Relaxed structures from a DFT study of interstitial Zn in Ta3N5 (Cmcm)

They can include metastable forms and reference structures, such as a clean host or a free molecule. Learned potentials proposed many of the starting structures, and made any amorphous part.

A periodic cell (N100Ta60Zn, charge +2), relaxed in r2SCAN:
161
Lattice="5.8084 -5.1308 10.2984 5.8084 -5.1308 -10.2984 13.553 5.1308 0" pbc="T T T"
Ta 15.49 -1.366 -9.679
N 13.548 -1.964 -9.548
N 5.801 -4.643 -9.072
Ta 9.677 -3.114 -7.721
Ta 13.546 -3.113 -7.737
N 11.613 -2.41 -7.738
N 15.483 -2.437 -7.723
N 13.481 -4.652 -6.37
N 5.806 -4.642 -6.38
N 9.673 -4.644 -6.377
N 15.487 0.484 -6.385
N 9.682 -1.97 -5.911
N 13.551 -1.985 -5.903
N 17.417 -1.981 -5.903
N 21.291 -1.965 -5.909
Ta 9.676 -6.496 -5.769
Ta 7.745 -1.369 -5.766
Ta 11.608 -1.363 -5.767
Ta 15.486 -1.353 -5.777
Ta 19.362 -1.358 -5.772
Ta 13.54 -3.731 -4.559
Ta 17.436 -3.733 -4.56
Ta 5.809 -3.758 -4.532
Ta 9.674 -3.761 -4.529
Ta 15.492 1.385 -4.539
N 3.875 -3.151 -4.392
N 7.743 -3.152 -4.391
N 11.613 -3.17 -4.384
N 15.488 -3.165 -4.367
N 19.359 -3.168 -4.385
N 13.556 1.98 -4.394
N 9.668 -5.611 -3.926
N 13.779 -5.604 -3.892
N 7.753 -0.48 -3.927
N 11.619 -0.483 -3.93
N 15.486 -0.47 -3.937
N 19.358 -0.481 -3.929
N 11.589 -7.823 -2.575
Ta 13.509 -7.236 -2.57
Ta 9.654 -7.142 -2.575
Zn 15.481 -5.273 -2.644
N 5.811 -2.701 -2.576
N 9.681 -2.7 -2.576
N 13.555 -2.687 -2.576
N 17.418 -2.683 -2.575
N 21.287 -2.698 -2.575
Ta 3.88 -2.015 -2.576
Ta 7.749 -2.016 -2.576
Ta 11.619 -2.012 -2.575
Ta 15.489 -1.963 -2.573
Ta 19.355 -2.007 -2.574
N 11.628 2.423 -2.576
N 15.492 2.43 -2.576
Ta 13.563 3.118 -2.576
N 13.764 -5.606 -1.263
N 17.209 -5.606 -1.265
N 9.67 -5.611 -1.225
N 21.307 -5.615 -1.225
N 3.878 -0.478 -1.228
N 7.754 -0.48 -1.225
N 11.621 -0.482 -1.223
N 15.488 -0.467 -1.215
N 19.359 -0.48 -1.223
N 9.673 -8.288 -0.759
N 13.543 -8.292 -0.77
N 7.743 -3.152 -0.761
N 11.614 -3.169 -0.767
N 15.485 -3.156 -0.777
N 19.356 -3.169 -0.766
N 3.875 -3.15 -0.759
N 9.691 1.973 -0.759
N 13.556 1.98 -0.757
Ta 11.592 -8.901 -0.607
Ta 5.809 -3.758 -0.62
Ta 9.675 -3.761 -0.624
Ta 21.293 -3.763 -0.62
Ta 13.543 -3.737 -0.601
Ta 17.428 -3.737 -0.602
Ta 7.77 1.363 -0.609
Ta 11.625 1.371 -0.618
Ta 15.492 1.387 -0.612
Ta 9.678 -6.497 0.618
Ta 13.561 -6.505 0.633
Ta 17.415 -6.504 0.631
Ta 3.875 -1.371 0.62
Ta 7.747 -1.37 0.614
Ta 11.61 -1.364 0.614
Ta 15.486 -1.356 0.626
Ta 19.361 -1.359 0.62
Ta 13.553 3.763 0.621
N 11.621 -7.091 0.746
N 15.489 -7.109 0.757
N 5.812 -1.969 0.764
N 9.682 -1.97 0.76
N 13.551 -1.983 0.753
N 17.418 -1.98 0.751
N 21.291 -1.966 0.757
N 11.617 3.159 0.766
N 15.49 3.162 0.765
N 13.49 -4.652 1.216
N 17.482 -4.652 1.213
N 5.805 -4.643 1.228
N 9.673 -4.644 1.225
N 21.296 -4.646 1.223
N 3.873 0.485 1.224
N 7.756 0.485 1.228
N 11.615 0.482 1.229
N 15.486 0.486 1.232
Ta 11.609 -8.238 2.571
N 9.681 -7.556 2.568
N 13.555 -7.543 2.56
Ta 5.8 -3.108 2.575
Ta 9.677 -3.115 2.568
Ta 13.548 -3.114 2.581
Ta 17.427 -3.113 2.579
Ta 21.292 -3.107 2.563
N 3.873 -2.425 2.578
N 7.747 -2.411 2.587
N 11.613 -2.412 2.586
N 15.484 -2.436 2.571
N 19.358 -2.423 2.571
Ta 11.617 2.018 2.564
Ta 15.484 2.023 2.581
N 13.55 2.708 2.575
N 5.804 -4.643 3.92
N 9.68 -4.647 3.923
N 13.563 -4.646 3.918
N 17.425 -4.649 3.916
N 11.676 0.477 3.93
N 15.49 0.485 3.924
N 11.619 -7.099 4.382
N 5.811 -1.96 4.401
N 9.681 -1.979 4.39
N 13.549 -1.964 4.395
N 17.426 -1.972 4.379
N 21.298 -1.972 4.382
Ta 9.682 -6.501 4.529
Ta 7.75 -1.376 4.51
Ta 11.608 -1.377 4.51
Ta 15.491 -1.366 4.528
Ta 19.361 -1.368 4.527
Ta 5.788 -3.769 5.754
Ta 9.682 -3.767 5.755
Ta 13.578 -3.768 5.755
Ta 17.433 -3.76 5.763
Ta 15.489 1.368 5.765
N 3.866 -3.157 5.907
N 7.736 -3.158 5.918
N 11.628 -3.158 5.917
N 15.499 -3.158 5.905
N 9.684 -5.609 6.374
N 11.406 -0.475 6.406
N 15.499 -0.483 6.372
N 19.356 -0.481 6.373
N 9.682 -2.702 7.722
N 13.582 -2.695 7.723
Ta 11.663 -2.102 7.726
Ta 15.521 -2.013 7.722
N 19.356 -0.481 9.073
N 11.629 -3.159 9.529
Ta 9.682 -3.768 9.688

A periodic cell (N50Ta30Zn, charge +2), relaxed in r2SCAN:
81
Lattice="0 -10.2616 0 0 0 10.2984 -9.6807 -5.1308 0" pbc="T T T"
Ta -5.77 -6.575 0.602
Ta -0.061 -1.45 0.593
Ta -7.756 -11.668 0.655
Ta -3.889 -11.66 0.654
Ta -1.943 -6.527 0.657
N -5.822 -12.274 0.8
N -3.876 -7.13 0.806
N -0.016 -7.143 0.805
N -1.962 -1.995 0.806
N -7.76 -7.048 0.873
N -7.759 -9.8 1.244
N -9.538 -14.948 1.281
N -3.887 -9.809 1.258
N -5.994 -4.686 1.284
N -1.95 -4.678 1.257
Zn -7.773 -5.133 2.119
N -7.761 -12.701 2.613
Ta -7.767 -8.329 2.63
Ta -3.91 -8.292 2.623
Ta -0.059 -8.207 2.633
N -5.826 -7.617 2.616
N -1.967 -7.587 2.618
Ta -1.954 -3.158 2.623
Ta -5.801 -3.08 2.638
N -3.878 -2.467 2.617
N -0.017 -2.482 2.621
N -9.532 -14.952 3.924
N -5.954 -4.686 3.932
N -7.751 -9.826 3.977
N -3.877 -9.815 3.971
N -1.96 -4.682 3.969
N -5.821 -12.269 4.434
N -7.757 -7.145 4.421
N -3.893 -7.134 4.43
N -0.022 -7.138 4.428
N -1.95 -2 4.428
Ta -7.76 -11.668 4.589
Ta -3.871 -11.661 4.581
Ta -5.817 -6.546 4.574
Ta -1.966 -6.529 4.579
Ta -0.013 -1.422 4.557
Ta -7.756 -8.923 5.818
Ta -3.881 -8.93 5.811
Ta -0.006 -8.93 5.808
Ta -5.83 -3.793 5.809
Ta -1.954 -3.799 5.813
N -1.941 -8.332 5.944
N -3.891 -3.201 5.948
N -0.01 -3.189 5.945
N -7.757 -13.448 5.957
N -5.819 -8.321 5.953
N -7.768 -10.777 6.424
N -3.89 -10.782 6.417
N -1.946 -5.65 6.418
N -5.793 -5.644 6.402
N -0.052 -0.514 6.397
Ta -5.803 -7.17 7.746
Ta -0.012 -2.037 7.736
N -5.823 -13.016 7.769
Ta -7.75 -12.31 7.757
N -3.882 -7.868 7.767
N -0.008 -7.889 7.764
N -7.756 -7.842 7.763
Ta -1.95 -7.183 7.756
N -1.947 -2.738 7.764
Ta -3.867 -2.052 7.757
N -7.758 -10.765 9.102
N -3.9 -10.781 9.108
N -1.934 -5.652 9.107
N -5.748 -5.634 9.11
N -0.074 -0.504 9.106
N -7.759 -13.434 9.584
N -5.83 -8.3 9.595
N -1.947 -8.33 9.588
N -3.887 -3.199 9.589
N -0.007 -3.171 9.592
Ta -7.763 -8.939 9.699
Ta -3.883 -8.937 9.712
Ta -0.021 -8.906 9.679
Ta -5.824 -3.773 9.681
Ta -1.958 -3.807 9.71

A periodic cell (N50Ta30Zn, charge +1, net moment 1 μB), relaxed in HSE06:
81
Lattice="0 -10.2616 0 0 0 10.2984 -9.6807 -5.1308 0" pbc="T T T"
Ta -3.813 -11.652 0.528
Ta -7.809 -11.649 0.533
Ta -9.674 -6.473 0.615
Ta -5.81 -6.472 0.606
Ta -1.947 -6.468 0.605
N -7.748 -7.098 0.749
N -3.881 -7.092 0.747
N -5.813 -12.115 0.829
N -0.024 -7.071 0.754
N -1.925 -1.955 0.755
N -9.674 -14.882 1.198
N -7.581 -9.761 1.217
N -4.028 -9.763 1.22
N -5.809 -4.605 1.186
N -1.947 -4.624 1.202
Zn -5.809 -10.244 2.063
N -7.76 -12.692 2.563
Ta -7.777 -8.168 2.582
Ta -3.873 -8.16 2.582
Ta -0.013 -8.232 2.572
N -5.815 -7.452 2.565
N -1.941 -7.545 2.561
Ta -5.836 -3.109 2.571
Ta -1.965 -3.099 2.573
N -3.871 -2.413 2.569
N -0.007 -2.394 2.565
N -7.645 -9.762 3.884
N -4.003 -9.76 3.886
N -0.019 -9.756 3.922
N -5.819 -4.625 3.931
N -1.948 -4.627 3.92
N -5.82 -12.198 4.362
N -7.754 -7.085 4.38
N -3.877 -7.085 4.379
N -0.011 -7.08 4.375
N -1.937 -1.952 4.378
Ta -7.758 -11.62 4.534
Ta -3.87 -11.624 4.522
Ta -5.814 -6.472 4.53
Ta -1.933 -6.47 4.532
Ta -0.014 -1.341 4.527
Ta -7.744 -8.863 5.742
Ta -5.813 -3.736 5.749
Ta -3.881 -8.87 5.754
Ta -0.014 -8.871 5.754
Ta -1.932 -3.736 5.76
N -7.749 -13.386 5.898
N -9.677 -8.27 5.894
N -1.944 -8.269 5.897
N -5.813 -8.243 5.905
N -3.877 -3.118 5.892
N -7.755 -10.714 6.349
N -3.85 -10.715 6.349
N -9.678 -5.593 6.36
N -5.804 -5.575 6.37
N -1.94 -5.592 6.36
N -5.811 -12.915 7.716
Ta -7.739 -12.241 7.687
Ta -3.866 -12.243 7.689
N -7.746 -7.821 7.714
N -3.876 -7.822 7.713
N -0.004 -7.819 7.715
Ta -5.803 -7.118 7.699
Ta -1.923 -7.12 7.71
N -1.94 -2.697 7.709
Ta 0 -1.989 7.705
N -7.826 -10.707 9.055
N -3.817 -10.706 9.055
N -5.819 -5.569 9.055
N -1.956 -5.591 9.065
N -0.006 -0.462 9.062
N -7.742 -13.365 9.545
N -1.946 -8.267 9.531
N -5.807 -8.229 9.517
N -3.883 -3.107 9.534
N -0.001 -3.13 9.53
Ta -7.754 -8.847 9.627
Ta -3.881 -8.842 9.641
Ta -0.021 -8.881 9.655
Ta -5.816 -3.751 9.653
Ta -1.931 -3.739 9.663

A periodic cell (N50Ta30Zn, charge +1, net moment 1 μB), relaxed in HSE06:
81
Lattice="0 -10.2616 0 0 0 10.2984 -9.6807 -5.1308 0" pbc="T T T"
Ta -7.754 -11.628 0.569
Ta -3.866 -11.64 0.561
Ta -5.811 -6.491 0.583
Ta -1.921 -6.467 0.585
Ta -0.018 -1.345 0.597
N 0 -7.07 0.747
N -1.951 -1.946 0.748
N -5.82 -12.209 0.766
N -7.756 -7.09 0.751
N -3.865 -7.087 0.753
N -7.531 -9.759 1.236
N -4.099 -9.767 1.237
N -0.005 -9.753 1.193
N -5.813 -4.635 1.185
N -1.946 -4.621 1.196
Ta -7.803 -8.141 2.548
Ta -5.827 -3.146 2.55
Ta -9.677 -13.362 2.555
N -7.745 -12.683 2.556
Zn -5.816 -10.141 2.552
Ta -3.845 -8.138 2.554
N -5.81 -7.509 2.559
N -1.919 -7.546 2.552
Ta -1.974 -3.095 2.557
N -3.894 -2.417 2.555
N -0.029 -2.41 2.557
N -7.524 -9.764 3.87
N -4.102 -9.765 3.872
N -0.01 -9.754 3.918
N -5.818 -4.636 3.925
N -1.952 -4.62 3.916
N -5.821 -12.214 4.349
N -7.758 -7.087 4.357
N -3.865 -7.089 4.358
N -0.002 -7.071 4.361
N -1.949 -1.943 4.365
Ta -7.75 -11.635 4.541
Ta -3.869 -11.636 4.536
Ta -5.814 -6.488 4.522
Ta -1.924 -6.466 4.525
Ta -0.019 -1.343 4.522
Ta -3.889 -8.852 5.766
Ta -0.019 -8.872 5.751
Ta -7.741 -8.844 5.752
Ta -5.815 -3.737 5.752
Ta -1.933 -3.732 5.757
N -7.749 -13.374 5.89
N -1.941 -8.264 5.878
N -5.81 -8.237 5.888
N -3.884 -3.11 5.888
N 0 -3.135 5.876
N -7.798 -10.704 6.335
N -3.816 -10.707 6.338
N -9.676 -5.593 6.352
N -5.803 -5.582 6.356
N -1.945 -5.589 6.353
N -5.817 -12.909 7.703
Ta -7.751 -12.236 7.699
Ta -3.859 -12.243 7.705
N -7.74 -7.836 7.698
N -3.877 -7.83 7.704
N -0.004 -7.812 7.705
Ta -9.678 -7.131 7.703
Ta -5.805 -7.12 7.702
Ta -1.93 -7.119 7.709
N -1.945 -2.686 7.701
N -7.801 -10.704 9.066
N -3.825 -10.706 9.067
N -5.818 -5.582 9.051
N -1.942 -5.586 9.056
N -0.006 -0.464 9.055
N -7.748 -13.372 9.519
N -1.945 -8.266 9.531
N -5.803 -8.232 9.518
N -3.887 -3.112 9.513
N -0.002 -3.13 9.529
Ta -7.742 -8.844 9.629
Ta -0.018 -8.874 9.65
Ta -3.893 -8.848 9.652
Ta -5.819 -3.737 9.651
Ta -1.934 -3.723 9.661

A periodic cell (N50Ta30Zn, charge +1, net moment 1 μB), relaxed in DD-RSH-CAM:
81
Lattice="0 -10.2616 0 0 0 10.2984 -9.6807 -5.1308 0" pbc="T T T"
Ta -3.812 -11.652 0.528
Ta -7.81 -11.649 0.533
Ta -9.674 -6.473 0.615
Ta -5.809 -6.475 0.607
Ta -1.946 -6.467 0.605
N -3.88 -7.093 0.749
N -5.813 -12.115 0.832
N -7.749 -7.098 0.75
N -0.024 -7.071 0.755
N -1.925 -1.956 0.756
N -9.673 -14.882 1.197
N -7.583 -9.762 1.217
N -4.026 -9.764 1.221
N -5.809 -4.608 1.185
N -1.948 -4.624 1.201
Zn -5.809 -10.247 2.075
N -7.759 -12.693 2.563
Ta -7.784 -8.168 2.581
Ta -3.866 -8.16 2.581
Ta -0.012 -8.235 2.572
N -5.814 -7.463 2.564
N -1.937 -7.545 2.561
Ta -5.836 -3.116 2.57
Ta -1.967 -3.101 2.573
N -3.873 -2.414 2.568
N -0.011 -2.394 2.565
N -7.645 -9.762 3.884
N -4.002 -9.76 3.886
N -0.019 -9.756 3.922
N -5.819 -4.628 3.931
N -1.948 -4.628 3.921
N -5.821 -12.199 4.359
N -7.754 -7.086 4.378
N -3.876 -7.085 4.378
N -0.01 -7.081 4.373
N -1.938 -1.952 4.376
Ta -7.759 -11.621 4.533
Ta -3.869 -11.624 4.521
Ta -5.814 -6.475 4.528
Ta -1.932 -6.469 4.531
Ta -0.014 -1.34 4.527
Ta -7.745 -8.861 5.743
Ta -3.881 -8.868 5.756
Ta -0.014 -8.87 5.755
Ta -5.814 -3.738 5.75
Ta -1.933 -3.735 5.762
N -7.748 -13.385 5.899
N -9.677 -8.269 5.895
N -1.943 -8.268 5.898
N -5.813 -8.243 5.906
N -3.878 -3.117 5.893
N -7.755 -10.712 6.348
N -3.85 -10.714 6.348
N -9.678 -5.591 6.359
N -5.805 -5.576 6.369
N -1.941 -5.59 6.36
N -5.811 -12.914 7.716
Ta -7.739 -12.238 7.686
Ta -3.865 -12.241 7.689
N -7.746 -7.82 7.714
N -3.876 -7.82 7.714
N -0.003 -7.817 7.714
Ta -5.803 -7.117 7.699
Ta -1.922 -7.117 7.71
N -1.941 -2.694 7.709
Ta 0 -1.986 7.705
N -7.827 -10.706 9.055
N -3.817 -10.705 9.055
N -5.819 -5.569 9.056
N -1.955 -5.59 9.065
N -0.006 -0.461 9.062
N -7.741 -13.363 9.544
N -1.945 -8.266 9.53
N -5.807 -8.23 9.517
N -3.883 -3.105 9.533
N -0.001 -3.129 9.529
Ta -7.755 -8.847 9.626
Ta -3.881 -8.842 9.641
Ta -0.022 -8.881 9.652
Ta -5.816 -3.752 9.652
Ta -1.931 -3.738 9.662

A periodic cell (N50Ta30Zn, charge +1, net moment 1 μB), relaxed in DD-RSH-CAM:
81
Lattice="0 -10.2616 0 0 0 10.2984 -9.6807 -5.1308 0" pbc="T T T"
Ta -7.755 -11.628 0.568
Ta -3.865 -11.64 0.561
Ta -5.81 -6.492 0.585
Ta -1.921 -6.467 0.586
Ta -0.018 -1.344 0.598
N -0.001 -7.07 0.748
N -1.951 -1.948 0.748
N -5.82 -12.208 0.769
N -7.757 -7.091 0.752
N -3.865 -7.088 0.755
N -7.536 -9.76 1.236
N -4.094 -9.767 1.236
N -0.004 -9.753 1.192
N -5.813 -4.637 1.185
N -1.946 -4.622 1.195
Ta -7.808 -8.143 2.549
Ta -5.828 -3.15 2.55
Ta -9.676 -13.364 2.555
N -7.745 -12.684 2.556
Zn -5.816 -10.148 2.552
Ta -3.841 -8.14 2.554
N -5.81 -7.518 2.559
N -1.916 -7.547 2.552
Ta -1.975 -3.098 2.557
N -3.894 -2.418 2.555
N -0.031 -2.411 2.556
N -7.529 -9.765 3.87
N -4.097 -9.766 3.873
N -0.009 -9.754 3.919
N -5.817 -4.637 3.926
N -1.952 -4.621 3.917
N -5.821 -12.214 4.347
N -7.759 -7.088 4.355
N -3.865 -7.09 4.357
N -0.002 -7.071 4.36
N -1.949 -1.944 4.364
Ta -7.751 -11.635 4.541
Ta -3.868 -11.635 4.536
Ta -5.814 -6.489 4.52
Ta -1.923 -6.466 4.524
Ta -0.019 -1.343 4.522
Ta -3.889 -8.852 5.767
Ta -0.019 -8.871 5.752
Ta -7.741 -8.845 5.752
Ta -5.815 -3.737 5.752
Ta -1.933 -3.732 5.758
N -7.748 -13.373 5.892
N -1.941 -8.263 5.879
N -5.81 -8.236 5.889
N -3.884 -3.109 5.89
N 0 -3.133 5.878
N -7.799 -10.702 6.335
N -3.815 -10.705 6.338
N -9.676 -5.592 6.352
N -5.804 -5.581 6.356
N -1.945 -5.588 6.352
N -5.817 -12.908 7.703
Ta -7.75 -12.234 7.699
Ta -3.859 -12.24 7.705
N -7.741 -7.834 7.699
N -3.878 -7.829 7.704
N -0.004 -7.81 7.705
Ta -9.678 -7.127 7.703
Ta -5.804 -7.118 7.702
Ta -1.93 -7.116 7.709
N -1.944 -2.683 7.701
N -7.802 -10.703 9.066
N -3.824 -10.705 9.066
N -5.818 -5.581 9.052
N -1.941 -5.585 9.056
N -0.006 -0.463 9.055
N -7.747 -13.371 9.518
N -1.945 -8.264 9.529
N -5.804 -8.232 9.516
N -3.887 -3.111 9.511
N -0.002 -3.128 9.527
Ta -0.018 -8.873 9.648
Ta -7.743 -8.844 9.629
Ta -3.893 -8.847 9.652
Ta -5.819 -3.737 9.651
Ta -1.934 -3.723 9.66

A periodic cell (N50Ta30Zn, charge +2), relaxed in HSE06:
81
Lattice="0 -10.2616 0 0 0 10.2984 -9.6807 -5.1308 0" pbc="T T T"
Ta -7.753 -11.63 0.568
Ta -3.87 -11.633 0.566
Ta -5.812 -6.482 0.584
Ta -1.924 -6.47 0.583
Ta -0.019 -1.338 0.586
N -7.759 -7.09 0.746
N -3.872 -7.09 0.744
N -0.001 -7.07 0.745
N -1.95 -1.944 0.747
N -5.815 -12.209 0.769
N -7.538 -9.762 1.238
N -4.101 -9.763 1.237
N -0.016 -9.75 1.193
N -5.819 -4.633 1.188
N -1.94 -4.622 1.195
Ta -7.802 -8.138 2.55
N -7.745 -12.683 2.557
Zn -5.816 -10.134 2.557
Ta 0 -8.226 2.553
Ta -3.847 -8.136 2.554
N -5.816 -7.515 2.553
N -1.924 -7.542 2.553
Ta -5.826 -3.147 2.554
Ta -1.972 -3.096 2.553
N -3.889 -2.42 2.558
N -0.029 -2.403 2.553
N -7.519 -9.764 3.872
N -4.103 -9.763 3.871
N -0.008 -9.751 3.915
N -5.809 -4.635 3.925
N -1.933 -4.623 3.916
N -5.815 -12.214 4.344
N -7.76 -7.093 4.356
N -3.874 -7.091 4.361
N -0.004 -7.072 4.361
N -1.948 -1.943 4.359
Ta -7.755 -11.635 4.537
Ta -3.87 -11.635 4.54
Ta -5.816 -6.48 4.527
Ta -1.927 -6.47 4.525
Ta -0.02 -1.337 4.524
Ta -0.011 -8.87 5.747
Ta -1.935 -3.739 5.747
Ta -7.739 -8.855 5.756
Ta -3.889 -8.856 5.755
Ta -5.814 -3.736 5.757
N -7.746 -13.374 5.889
N -9.676 -8.261 5.883
N -1.947 -8.266 5.886
N -5.811 -8.242 5.901
N -3.876 -3.112 5.89
N -7.815 -10.707 6.336
N -3.817 -10.708 6.34
N -9.679 -5.59 6.353
N -5.82 -5.581 6.356
N -1.952 -5.589 6.352
N -5.81 -12.909 7.703
Ta -7.749 -12.24 7.703
Ta -3.855 -12.24 7.704
N -7.742 -7.838 7.706
N -3.88 -7.832 7.705
N -0.005 -7.806 7.704
Ta -5.802 -7.116 7.704
Ta -1.924 -7.125 7.702
N -1.934 -2.676 7.705
Ta -0.002 -1.994 7.702
N -7.799 -10.707 9.066
N -3.821 -10.706 9.067
N -9.673 -5.59 9.052
N -5.809 -5.581 9.05
N -1.946 -5.59 9.051
N -7.746 -13.375 9.515
N -1.947 -8.264 9.524
N -5.813 -8.238 9.513
N -3.879 -3.112 9.519
N 0.001 -3.132 9.527
Ta -7.745 -8.851 9.642
Ta -3.891 -8.851 9.649
Ta -0.013 -8.871 9.656
Ta -5.816 -3.739 9.651
Ta -1.939 -3.741 9.658

A periodic cell (N50Ta30Zn, charge +1, atomic moments summing to 0.7 μB), relaxed in HSE06:
81
Lattice="0 -10.2616 0 0 0 10.2984 -9.6807 -5.1308 0" pbc="T T T"
Ta -3.814 -11.65 0.527
Ta -7.809 -11.647 0.532
Ta -9.673 -6.471 0.614
Ta -5.809 -6.472 0.604
Ta -1.947 -6.466 0.604
N -7.748 -7.096 0.748
N -3.881 -7.091 0.747
N -5.813 -12.116 0.83
N -0.024 -7.069 0.754
N -1.925 -1.953 0.755
N -9.674 -14.88 1.201
N -7.583 -9.758 1.217
N -4.026 -9.761 1.22
N -5.809 -4.605 1.189
N -1.947 -4.622 1.205
Zn -5.809 -10.243 2.063
N -7.76 -12.688 2.563
Ta -7.778 -8.164 2.581
Ta -3.873 -8.157 2.581
Ta -0.013 -8.227 2.572
N -5.815 -7.45 2.565
N -1.941 -7.543 2.562
Ta -5.836 -3.107 2.571
Ta -1.965 -3.094 2.574
N -3.872 -2.41 2.569
N -0.008 -2.391 2.565
N -7.644 -9.761 3.882
N -4.004 -9.759 3.885
N -0.019 -9.754 3.92
N -5.82 -4.625 3.929
N -1.948 -4.626 3.918
N -5.82 -12.197 4.362
N -7.754 -7.083 4.38
N -3.876 -7.084 4.38
N -0.01 -7.078 4.375
N -1.937 -1.949 4.378
Ta -7.758 -11.619 4.536
Ta -3.87 -11.623 4.523
Ta -5.814 -6.472 4.532
Ta -1.934 -6.468 4.533
Ta -0.013 -1.339 4.529
Ta -7.744 -8.864 5.739
Ta -5.813 -3.738 5.748
Ta -3.881 -8.871 5.753
Ta -0.014 -8.872 5.753
Ta -1.933 -3.737 5.759
N -7.749 -13.388 5.897
N -9.677 -8.271 5.893
N -1.944 -8.27 5.896
N -5.814 -8.246 5.904
N -3.877 -3.119 5.892
N -7.754 -10.714 6.352
N -3.85 -10.716 6.351
N -9.677 -5.593 6.362
N -5.804 -5.576 6.373
N -1.94 -5.592 6.362
N -5.811 -12.918 7.717
Ta -7.739 -12.245 7.686
Ta -3.865 -12.248 7.69
N -7.747 -7.824 7.713
N -3.876 -7.824 7.712
N -0.003 -7.822 7.715
Ta -5.803 -7.123 7.699
Ta -1.922 -7.124 7.71
N -1.941 -2.7 7.71
Ta 0 -1.993 7.705
N -7.826 -10.707 9.052
N -3.817 -10.707 9.052
N -5.819 -5.571 9.053
N -1.956 -5.592 9.063
N -0.006 -0.463 9.06
N -7.742 -13.365 9.545
N -1.945 -8.268 9.531
N -5.807 -8.231 9.517
N -3.883 -3.108 9.535
N -0.002 -3.131 9.531
Ta -7.755 -8.847 9.627
Ta -3.88 -8.843 9.641
Ta -0.021 -8.883 9.656
Ta -5.816 -3.754 9.655
Ta -1.932 -3.74 9.665

A periodic cell (N50Ta30Zn, charge +1, atomic moments summing to 0.8 μB), relaxed in HSE06:
81
Lattice="0 -10.2616 0 0 0 10.2984 -9.6807 -5.1308 0" pbc="T T T"
Ta -7.754 -11.626 0.567
Ta -3.866 -11.639 0.56
Ta -5.81 -6.49 0.581
Ta -1.922 -6.466 0.584
Ta -0.017 -1.343 0.596
N -7.756 -7.088 0.749
N 0 -7.069 0.746
N -1.951 -1.945 0.747
N -5.82 -12.208 0.766
N -3.865 -7.086 0.752
N -7.533 -9.757 1.236
N -4.098 -9.765 1.236
N -0.004 -9.752 1.195
N -5.813 -4.635 1.188
N -1.945 -4.621 1.198
Ta -7.802 -8.138 2.548
Ta -9.677 -13.357 2.555
N -7.745 -12.679 2.557
Zn -5.816 -10.139 2.552
Ta -3.847 -8.136 2.554
N -5.81 -7.504 2.56
N -1.919 -7.544 2.553
Ta -5.828 -3.142 2.55
Ta -1.974 -3.091 2.557
N -3.894 -2.414 2.556
N -0.029 -2.407 2.557
N -7.527 -9.762 3.869
N -4.101 -9.764 3.872
N -0.01 -9.752 3.916
N -5.818 -4.635 3.924
N -1.952 -4.619 3.914
N -5.821 -12.213 4.349
N -7.758 -7.085 4.356
N -3.865 -7.088 4.359
N -0.002 -7.069 4.361
N -1.949 -1.941 4.365
Ta -7.75 -11.633 4.542
Ta -3.869 -11.633 4.537
Ta -5.814 -6.487 4.524
Ta -1.924 -6.465 4.526
Ta -0.019 -1.341 4.524
Ta -0.019 -8.873 5.75
Ta -3.889 -8.853 5.765
Ta -7.741 -8.845 5.751
Ta -5.815 -3.739 5.75
Ta -1.933 -3.734 5.755
N -7.749 -13.375 5.89
N -1.941 -8.265 5.877
N -5.81 -8.238 5.888
N -3.884 -3.111 5.888
N 0 -3.136 5.875
N -7.797 -10.704 6.338
N -3.816 -10.707 6.341
N -9.676 -5.594 6.355
N -5.804 -5.583 6.359
N -1.944 -5.59 6.355
N -5.816 -12.913 7.704
Ta -7.751 -12.241 7.699
Ta -3.859 -12.248 7.705
N -7.741 -7.838 7.699
N -3.877 -7.833 7.704
N -0.004 -7.815 7.706
Ta -9.678 -7.136 7.703
Ta -5.805 -7.125 7.702
Ta -1.93 -7.123 7.709
N -1.944 -2.69 7.702
N -5.818 -5.583 9.049
N -7.8 -10.705 9.063
N -3.824 -10.707 9.064
N -1.942 -5.587 9.053
N -0.006 -0.466 9.053
N -7.748 -13.374 9.519
N -1.945 -8.267 9.531
N -5.804 -8.234 9.517
N -3.886 -3.114 9.513
N -0.002 -3.131 9.529
Ta -7.743 -8.845 9.63
Ta -0.018 -8.875 9.651
Ta -3.893 -8.849 9.653
Ta -5.819 -3.739 9.653
Ta -1.934 -3.725 9.663
